Relaxed structures: Ba3Zn4Ga2

The amount of Ge in Ba3Zn4Ga2 was varied, by putting it in place of one Ga atom in cells of 27 and 18 atoms. In each cell the atoms and the lattice relaxed.

Ba3Zn4Ga2 (C2/m), relaxed in r2SCAN+D3(BJ)+SOC (doubtful: the k-mesh, or the interpolation on it, may be too coarse):
{"group": "C2/m", "cell": {"a": 12.557, "b": 4.385, "c": 9.183, "beta": 93.98}, "sites": [["Ba", "2a", 0, 0, 0], ["Ba", "4i", 0.164, 0.5, 0.6636], ["Ga", "4i", 0.1116, 0.5, 0.2805], ["Zn", "4i", 0.0573, 0, 0.3867], ["Zn", "4i", 0.2208, 0.5, 0.0601]]}

Ge substituting for Ga in Ba3Zn4Ga2 (C2/m), 16.7% Ge, relaxed in r2SCAN (doubtful: differences from other cells or methods may come from unequal k-meshes, smearings or other settings):
27
Lattice="-6.2591 -6.6988 -0.2772 -6.2591 6.6988 -0.2772 1.288 0 -9.1257" pbc="T T T"
Zn -8.546 -2.212 -9.003
Zn -8.546 2.212 -9.003
Zn -2.266 0 -8.72
Ga -3.926 -4.458 -6.791
Ga -3.978 0 -6.781
Ga -3.926 4.458 -6.791
Ba -7.454 -4.466 -6.425
Ba -7.481 0 -6.392
Ba -7.454 4.466 -6.425
Zn -11.015 0 -6.149
Zn -4.757 -2.247 -5.845
Zn -4.757 2.247 -5.845
Zn -6.486 -2.211 -3.81
Zn -6.486 2.211 -3.81
Zn -0.235 0 -3.542
Ba -3.761 -4.491 -3.265
Ba -3.761 4.491 -3.265
Ba -3.79 0 -3.242
Ga -7.28 -4.456 -2.897
Ge -7.291 0 -2.887
Ga -7.28 4.456 -2.897
Zn -8.929 0 -0.965
Zn -2.687 -2.261 -0.689
Zn -2.687 2.261 -0.689
Ba -12.507 0 -0.56
Ba -6.255 -2.215 -0.291
Ba -6.255 2.215 -0.291

Ge substituting for Ga in Ba3Zn4Ga2 (C2/m), 16.7% Ge, relaxed in PBEsol (doubtful: differences from other cells or methods may come from unequal k-meshes, smearings or other settings):
27
Lattice="-6.0014 -6.7793 -0.0104 -6.0014 6.7793 -0.0104 1.6181 0 -8.9906" pbc="T T T"
Zn -7.816 -2.246 -8.479
Zn -7.816 2.246 -8.479
Zn -1.746 0 -8.401
Ga -3.566 -4.511 -6.531
Ga -3.564 0 -6.468
Ga -3.566 4.511 -6.531
Ba -6.945 -4.495 -5.98
Ba -6.978 0 -5.973
Ba -6.945 4.495 -5.98
Zn -10.418 0 -5.605
Zn -4.36 -2.261 -5.527
Zn -4.36 2.261 -5.527
Zn -6.072 -2.234 -3.484
Zn -0.098 0 -3.493
Zn -6.072 2.234 -3.484
Ba -9.479 -2.221 -3.064
Ba -9.479 2.221 -3.064
Ba -3.485 0 -2.968
Ga -6.867 -4.503 -2.506
Ge -6.877 0 -2.513
Ga -6.867 4.503 -2.506
Zn -2.472 -2.3 -0.495
Zn -8.489 0 -0.54
Zn -2.472 2.3 -0.495
Ba -5.929 -2.213 -0.028
Ba -11.957 0 -0.047
Ba -5.929 2.213 -0.028

Ge substituting for Ga in Ba3Zn4Ga2 (C2/m), 16.7% Ge, relaxed in r2SCAN+D3(BJ)+SOC (doubtful: differences from other cells or methods may come from unequal k-meshes, smearings or other settings):
27
Lattice="-6.2059 -6.6538 -0.2678 -6.2059 6.6538 -0.2678 1.288 0 -9.0608" pbc="T T T"
Zn -8.459 -2.196 -8.926
Zn -8.459 2.196 -8.926
Zn -2.234 0 -8.655
Ga -3.89 -4.429 -6.741
Ga -3.932 0 -6.725
Ga -3.89 4.429 -6.741
Ba -7.388 -4.434 -6.377
Ba -7.388 4.434 -6.377
Ba -7.414 0 -6.34
Zn -10.923 0 -6.09
Zn -4.714 -2.233 -5.792
Zn -4.714 2.233 -5.792
Zn -6.423 -2.196 -3.778
Zn -6.423 2.196 -3.778
Ba -9.931 -2.192 -3.502
Zn -0.228 0 -3.524
Ba -9.931 2.192 -3.502
Ba -3.75 0 -3.209
Ga -7.217 -4.424 -2.866
Ge -7.229 0 -2.858
Ga -7.217 4.424 -2.866
Zn -8.849 0 -0.941
Zn -2.662 -2.247 -0.678
Zn -2.662 2.247 -0.678
Ba -12.4 0 -0.544
Ba -6.197 -2.2 -0.281
Ba -6.197 2.2 -0.281

Ge substituting for Ga in Ba3Zn4Ga2 (C2/m), 16.7% Ge, relaxed in HSE06:
27
Lattice="-6.1119 -6.9979 0.0469 -6.1119 6.9979 0.0469 1.7351 0 -9.2324" pbc="T T T"
Zn -7.93 -2.321 -8.605
Zn -1.737 0 -8.56
Zn -7.93 2.321 -8.605
Ga -3.576 -4.655 -6.665
Ga -3.576 4.655 -6.665
Ga -3.571 0 -6.598
Ba -6.995 -4.637 -6.04
Ba -7.024 0 -6.039
Ba -6.995 4.637 -6.04
Zn -4.34 -2.329 -5.656
Zn -10.505 0 -5.695
Zn -4.34 2.329 -5.656
Zn -6.172 -2.31 -3.487
Zn -0.099 0 -3.538
Zn -6.172 2.31 -3.487
Ba -9.622 -2.287 -3.076
Ba -9.622 2.287 -3.076
Ba -3.534 0 -3.033
Ga -6.955 -4.646 -2.49
Ge -6.974 0 -2.51
Ga -6.955 4.646 -2.49
Zn -2.487 -2.381 -0.498
Zn -8.633 0 -0.499
Zn -2.487 2.381 -0.498
Ba -6.053 -2.277 0.029
Ba -6.053 2.277 0.029
Ba -12.196 0 0.072

Ge substituting for Ga in Ba3Zn4Ga2 (C2/m), 25% Ge, relaxed in r2SCAN (doubtful: the k-mesh, or the interpolation on it, may be too coarse):
18
Lattice="-6.2773 2.2155 -0.2901 0.0034 8.8709 -0.0028 1.2736 -4.4321 -9.1425" pbc="T T T"
Zn -2.315 0.009 -8.751
Zn -2.298 4.433 -8.752
Ga -3.976 -0.009 -6.787
Ga -3.949 4.446 -6.829
Ba -1.213 2.218 -6.158
Ba -1.223 6.657 -6.13
Zn -4.779 2.232 -5.869
Zn -4.792 6.638 -5.872
Zn -0.239 -0.013 -3.542
Zn -0.237 4.452 -3.547
Ba -3.773 4.451 -3.296
Ba -3.791 8.848 -3.266
Ga -1.022 2.221 -2.626
Ge -1.038 6.653 -2.625
Zn -2.684 2.212 -0.7
Zn -2.683 6.655 -0.701
Ba -6.268 6.672 -0.303
Ba -6.27 11.068 -0.315

Ge substituting for Ga in Ba3Zn4Ga2 (C2/m), 25% Ge, relaxed in PBEsol (doubtful: the k-mesh, or the interpolation on it, may be too coarse):
18
Lattice="-6.1515 2.2002 -0.221 0.0017 8.8054 -0.0026 1.3424 -4.3998 -8.9899" pbc="T T T"
Zn -2.164 0.007 -8.579
Zn -2.13 4.4 -8.566
Ga -3.818 4.414 -6.666
Ga -3.848 -0.005 -6.628
Ba -1.147 2.199 -6.049
Ba -1.164 6.614 -6.02
Zn -4.651 2.214 -5.705
Zn -4.675 6.593 -5.718
Zn -0.192 -0.017 -3.49
Zn -0.197 4.42 -3.5
Ba -3.665 4.423 -3.193
Ba -3.681 8.776 -3.153
Ga -0.973 2.205 -2.562
Ge -0.99 6.601 -2.564
Zn -2.612 2.201 -0.637
Zn -2.606 6.604 -0.639
Ba -6.124 2.178 -0.248
Ba -6.12 6.629 -0.235

Ge substituting for Ga in Ba3Zn4Ga2 (C2/m), 25% Ge, relaxed in r2SCAN+D3(BJ)+SOC (doubtful: the k-mesh, or the interpolation on it, may be too coarse):
18
Lattice="-6.225 2.2004 -0.276 0.0051 8.816 0.0012 1.278 -4.4085 -9.0726" pbc="T T T"
Zn -2.28 0.003 -8.678
Zn -2.258 4.403 -8.675
Ga -3.907 4.415 -6.765
Ga -3.934 -0.012 -6.725
Ba -1.197 2.2 -6.11
Ba -1.207 6.614 -6.08
Zn -4.735 2.215 -5.81
Zn -4.747 6.593 -5.811
Zn -0.23 -0.014 -3.517
Zn -0.228 4.421 -3.521
Ba -3.734 4.421 -3.258
Ba -3.753 8.791 -3.225
Ga -1.008 2.206 -2.602
Ge -1.024 6.61 -2.599
Zn -2.655 2.199 -0.686
Zn -2.654 6.613 -0.682
Ba -6.21 6.629 -0.288
Ba -6.212 10.999 -0.297

Ge substituting for Ga in Ba3Zn4Ga2 (C2/m), 25% Ge, relaxed in HSE06:
18
Lattice="-6.1299 2.3161 -0.0074 0.005 9.2782 -0.0028 1.6588 -4.6356 -9.2316" pbc="T T T"
Zn -1.894 0.002 -8.668
Zn -1.841 4.635 -8.611
Ga -3.65 -0.001 -6.668
Ga -3.629 4.645 -6.691
Ba -0.939 2.306 -6.118
Ba -0.964 6.98 -6.088
Zn -4.445 6.964 -5.757
Zn -4.407 2.314 -5.726
Zn -0.096 -0.001 -3.533
Zn -0.107 4.642 -3.548
Ba -3.545 4.665 -3.161
Ba -3.555 9.242 -3.109
Ge -0.885 6.954 -2.576
Ga -0.866 2.321 -2.539
Zn -2.506 6.957 -0.556
Zn -2.505 2.324 -0.538
Ba -6.076 2.285 -0.04
Ba -6.071 6.987 -0.026
